Relaxed structures: GdVO4

In GdVO4, one V atom in 6 was replaced by Ag, Pb or Bi. All runs used one cell of 36 atoms, in which the atoms and the lattice relaxed.

Ag substituting for V in GdVO4 (I41/amd), 1 in 6, spin-polarized, relaxed in PBEsol:
{"group": "F222", "cell": {"a": 10.098, "b": 10.223, "c": 19.096}, "sites": [["Ag", "4b", 0, 0, 0.5], ["Gd", "4a", 0, 0, 0], ["Gd", "4c", 0.25, 0.25, 0.25], ["Gd", "8g", 0, 0, 0.33], ["Gd", "8h", 0.25, 0.25, 0.5832], ["O", "16k", 0.0663, 0.1166, 0.5709], ["O", "16k", 0.0902, 0.093, 0.2223], ["O", "16k", 0.0948, 0.0882, 0.8919], ["O", "16k", 0.1595, 0.158, 0.693], ["O", "16k", 0.1614, 0.1568, 0.026], ["O", "16k", 0.1618, 0.1572, 0.3577], ["V", "4d", 0.25, 0.25, 0.75], ["V", "8g", 0, 0, 0.1653], ["V", "8h", 0.25, 0.25, 0.0843]]}

Ag substituting for V in GdVO4 (I41/amd), 1 in 6, spin-polarized, relaxed in r2SCAN:
{"group": "F222", "cell": {"a": 10.151, "b": 10.256, "c": 19.259}, "sites": [["Ag", "4b", 0, 0, 0.5], ["Gd", "4a", 0, 0, 0], ["Gd", "4c", 0.25, 0.25, 0.25], ["Gd", "8g", 0, 0, 0.3292], ["Gd", "8h", 0.25, 0.25, 0.5833], ["O", "16k", 0.0639, 0.1173, 0.5702], ["O", "16k", 0.0898, 0.0926, 0.2217], ["O", "16k", 0.0942, 0.0881, 0.8916], ["O", "16k", 0.1597, 0.1586, 0.6934], ["O", "16k", 0.1622, 0.1575, 0.3581], ["O", "16k", 0.1625, 0.1566, 0.0265], ["V", "4d", 0.25, 0.25, 0.75], ["V", "8g", 0, 0, 0.1651], ["V", "8h", 0.25, 0.25, 0.0844]]}

Ag substituting for V in GdVO4 (I41/amd), 1 in 6, spin-polarized, relaxed in HSE06:
{"group": "F222", "cell": {"a": 10.182, "b": 10.263, "c": 19.201}, "sites": [["Ag", "4a", 0, 0, 0], ["Gd", "4b", 0, 0, 0.5], ["Gd", "4d", 0.25, 0.25, 0.75], ["Gd", "8g", 0, 0, 0.171], ["Gd", "8h", 0.25, 0.25, 0.0835], ["O", "16k", 0.063, 0.1166, 0.0698], ["O", "16k", 0.0892, 0.0917, 0.7214], ["O", "16k", 0.0931, 0.0878, 0.3913], ["O", "16k", 0.1604, 0.1594, 0.1937], ["O", "16k", 0.1629, 0.1584, 0.8583], ["O", "16k", 0.1634, 0.1571, 0.5268], ["V", "4c", 0.25, 0.25, 0.25], ["V", "8g", 0, 0, 0.335], ["V", "8h", 0.25, 0.25, 0.5844]]}

Pb substituting for V in GdVO4 (I41/amd), 1 in 6, spin-polarized, relaxed in PBEsol:
{"group": "I-4m2", "cell": {"a": 7.201, "c": 19.324}, "sites": [["Gd", "2b", 0, 0, 0.5], ["Gd", "2c", 0, 0.5, 0.25], ["Gd", "4e", 0, 0, 0.1648], ["Gd", "4f", 0, 0.5, 0.5774], ["O", "8i", 0, 0.1815, 0.6087], ["O", "8i", 0, 0.1817, 0.2763], ["O", "8i", 0, 0.1838, 0.945], ["O", "8i", 0, 0.3048, 0.825], ["O", "8i", 0, 0.3164, 0.4715], ["O", "8i", 0, 0.3183, 0.1419], ["Pb", "2d", 0, 0.5, 0.75], ["V", "2a", 0, 0, 0], ["V", "4e", 0, 0, 0.3342], ["V", "4f", 0, 0.5, 0.0852]]}

Pb substituting for V in GdVO4 (I41/amd), 1 in 6, spin-polarized, relaxed in r2SCAN:
{"group": "I-4m2", "cell": {"a": 7.232, "c": 19.468}, "sites": [["Gd", "2b", 0, 0, 0.5], ["Gd", "2c", 0, 0.5, 0.25], ["Gd", "4e", 0, 0, 0.1644], ["Gd", "4f", 0, 0.5, 0.5778], ["O", "8i", 0, 0.1807, 0.6092], ["O", "8i", 0, 0.1812, 0.2768], ["O", "8i", 0, 0.183, 0.9454], ["O", "8i", 0, 0.3057, 0.8241], ["O", "8i", 0, 0.3171, 0.4713], ["O", "8i", 0, 0.3191, 0.1413], ["Pb", "2d", 0, 0.5, 0.75], ["V", "2a", 0, 0, 0], ["V", "4e", 0, 0, 0.3341], ["V", "4f", 0, 0.5, 0.085]]}

Bi substituting for V in GdVO4 (I41/amd), 1 in 6, spin-polarized, relaxed in PBEsol:
{"group": "I-4m2", "cell": {"a": 7.23, "c": 19.222}, "sites": [["Bi", "2d", 0, 0.5, 0.75], ["Gd", "2b", 0, 0, 0.5], ["Gd", "2c", 0, 0.5, 0.25], ["Gd", "4e", 0, 0, 0.1643], ["Gd", "4f", 0, 0.5, 0.5767], ["O", "8i", 0, 0.1815, 0.2764], ["O", "8i", 0, 0.1818, 0.6087], ["O", "8i", 0, 0.1828, 0.9442], ["O", "8i", 0, 0.3066, 0.8224], ["O", "8i", 0, 0.317, 0.4717], ["O", "8i", 0, 0.3187, 0.1421], ["V", "2a", 0, 0, 0], ["V", "4e", 0, 0, 0.3342], ["V", "4f", 0, 0.5, 0.0853]]}

Bi substituting for V in GdVO4 (I41/amd), 1 in 6, spin-polarized, relaxed in r2SCAN:
{"group": "I-4m2", "cell": {"a": 7.255, "c": 19.362}, "sites": [["Bi", "2d", 0, 0.5, 0.75], ["Gd", "2b", 0, 0, 0.5], ["Gd", "2c", 0, 0.5, 0.25], ["Gd", "4e", 0, 0, 0.164], ["Gd", "4f", 0, 0.5, 0.5771], ["O", "8i", 0, 0.1809, 0.2768], ["O", "8i", 0, 0.1812, 0.6092], ["O", "8i", 0, 0.1822, 0.9446], ["O", "8i", 0, 0.3071, 0.8212], ["O", "8i", 0, 0.3177, 0.4716], ["O", "8i", 0, 0.3193, 0.1414], ["V", "2a", 0, 0, 0], ["V", "4e", 0, 0, 0.3341], ["V", "4f", 0, 0.5, 0.0851]]}

Bi substituting for V in GdVO4 (I41/amd), 1 in 6, spin-polarized, relaxed in HSE06:
{"group": "I-4m2", "cell": {"a": 7.263, "c": 19.312}, "sites": [["Bi", "2d", 0, 0.5, 0.75], ["Gd", "2b", 0, 0, 0.5], ["Gd", "2c", 0, 0.5, 0.25], ["Gd", "4e", 0, 0, 0.1639], ["Gd", "4f", 0, 0.5, 0.5773], ["O", "8i", 0, 0.1798, 0.2772], ["O", "8i", 0, 0.1799, 0.6096], ["O", "8i", 0, 0.1808, 0.9449], ["O", "8i", 0, 0.3078, 0.8205], ["O", "8i", 0, 0.3192, 0.4714], ["O", "8i", 0, 0.3207, 0.1411], ["V", "2a", 0, 0, 0], ["V", "4e", 0, 0, 0.3341], ["V", "4f", 0, 0.5, 0.085]]}
